Computed properties of Sr3CaGe2S8 (C2)

Sr3CaGe2S8 was modelled from Ca2GeS4 (Fddd) by replacing 75% of the Ca by Sr in an ordered pattern.

Method
The geometry is from HSE06 (VASP, 500 eV cutoff) under symmetry constraints. Values from r2SCAN (VASP) and the machine-learned potential PET-OMat-S follow a separate relaxation.

Computing times, on virtual CPUs of a shared Intel Xeon server
Method | k-points | One run
HSE06 (VASP) | 2×2×2 | not given
r2SCAN (VASP) | 4×4×4 | not given
GLLB-SC (GPAW) | 4×4×4 | 20 min on 2 CPUs
LMBJ (VASP) | 4×4×4 | not given
r2SCAN0 (VASP) | 3×3×3 | not given
PET-OMat-S | n/a | under 1 s on 1 CPU
One run is the wall time to compute the 14-atom cell from scratch, at fixed geometry with those k-points, plus any analysis of its bands, orbitals and charges, which differs between methods. Semilocal runs correct the energies, forces and stresses of HSE06 (VASP) for a coarse k-mesh, and a single run's time leaves them out.

The formation energy's elemental references include the S8 molecule. The HSE06 k-mesh is coarse, which can put its gap about 0.05 eV off.

Properties
Property | HSE06 | r2SCAN | PET-OMat-S
Band gap (eV) | 3.33 | 2.58 | n/a
Formation energy (eV/atom) | −1.497 | −1.594 | −1.390
Volume per atom (Å³) | 27.19 | 27.20 | 27.64
Bulk modulus (GPa) | n/a | n/a | 41
Harmonic-mean electron mass (m_e) | n/a | 0.629 | n/a

In HSE06 the gap is indirect; the conduction edge is mainly Ge s and S p. r2SCAN0 typically makes a semiconductor's gap 0.7 eV too wide. The hybrid r2SCAN0 in the program VASP disagrees on the band gap, giving 4.23 eV.

Stability
At 0 K, PET-OMat-S finds no imaginary vibration in a supercell of 56 atoms.

Structure
data_Sr3CaGe2S8
_symmetry_space_group_name_H-M 'C2'
_symmetry_Int_Tables_number 5
_cell_length_a 7.754
_cell_length_b 12.462
_cell_length_c 8.758
_cell_angle_alpha 90
_cell_angle_beta 115.88
_cell_angle_gamma 90
loop_
_atom_site_label
_atom_site_fract_x
_atom_site_fract_y
_atom_site_fract_z
S1 0.3935 0.1094 0.138
S2 0.0813 0.1408 0.3431
S3 0.2299 0.3843 0.1504
S4 0.238 0.3611 0.645
Sr1 0 0.9455 0.5
Sr2 0 0.8059 0
Sr3 0 0.5584 0.5
Ca1 0 0.1997 0
Ge1 0 0.2504 0.5
Ge2 0 0.4987 0